V2Ir2O7 (Fd-3m)

The starting structure is that of Bi2Ru2O7 (Fd-3m), with Bi replaced by V, and Ru replaced by Ir.

Method
VASP relaxed the atoms and the lattice in PBE+U, with PBE PAW potentials (O, V_pv, Ir), a 520 eV cutoff, Gaussian smearing of 0.05 eV, U = 3.25 eV on V d and 4×4×4 k-points along the computed cell's own vectors. r2SCAN was run once at that geometry, with no U, from the same starting spins. The spins are collinear and spin–orbit coupling is left out, so no moment has an orbital part. An atom's moment is the part within a sphere round it, so the atoms' moments needn't add up to the cell's. In a test, such moments on V to Ni lay typically 0.2 to 0.4 μB from measured ordered moments. In a test, a search of spin orders like the one below ended with antiparallel spins for three in four known antiferromagnets, and with parallel ones for seven in eight ferromagnets.

Computing times, on virtual CPUs of a shared server
Method | k-points | Work | Runs | Total CPU time
PBE+U (VASP) | 4×4×4 | 1 cell of 22 atoms, relaxed | 6 | 2.5 h
r2SCAN (VASP) | 4×4×4 | 1 cell of 22 atoms, fixed geometry | 1 | 60 min
A total includes any relaxation, mostly from another method's geometry, and further runs for band edges, spin states, other properties or references, whose cells and meshes can differ.

In a metal, r2SCAN tends to overstate moments. The PBE+U formation energy is against the pure elements, each relaxed by the same method but with no U on V. It includes the fitted corrections of Wang et al. (2021) that the Materials Project uses: −0.687 eV for each O and −1.700 eV for each V. In a test on known compounds, such values lay typically 0.05 eV per atom from measured enthalpies, and over 0.18 in one case of ten. It doesn't show whether the crystal is stable against other compounds.

Results
Property | Method and value
Net spin moment of the 22-atom cell | PBE+U gives 7.16 μB, r2SCAN gives 8.26 μB
Formation energy | PBE+U gives −1.710 eV/atom
Volume | PBE+U gives 10.66 Å³ per atom

In PBE+U the state given has parallel spins, and no gap or one of under 0.1 eV. Its spins started with sizes of 3 μB on V and 1 μB on Ir. The crystal was first relaxed from a start with parallel spins, and two other patterns of signs were then tried at that geometry. The first state is the one given. The nearest other had antiparallel spins that don't cancel, with a net moment of 3.79 μB for this cell, and lay 5 meV per atom of V above it. So small a difference leaves the true order open. The relaxation kept the symmetry of the atoms and their starting spins. Any distortions of under 0.02 Å were then averaged out. r2SCAN reached another spin state than PBE+U did.

Structure
The crystal is cubic, Fd-3m (No. 227, origin choice 1), with a = 9.791 Å. These and the sites are of the conventional cell, and the computed one has 22 atoms.

Element | Site | Position | Spin moment in PBE+U (μB) | Spin moment in r2SCAN (μB)
O | 8a | 0, 0, 0 | −0.03 | −0.03
O | 48f | 0, 0, 0.2740 | −0.04 | −0.02
V | 16c | 0.1250, 0.1250, 0.1250 | 1.96 | 1.87
Ir | 16d | 0.1250, 0.1250, 0.6250 | −0.15 | 0.12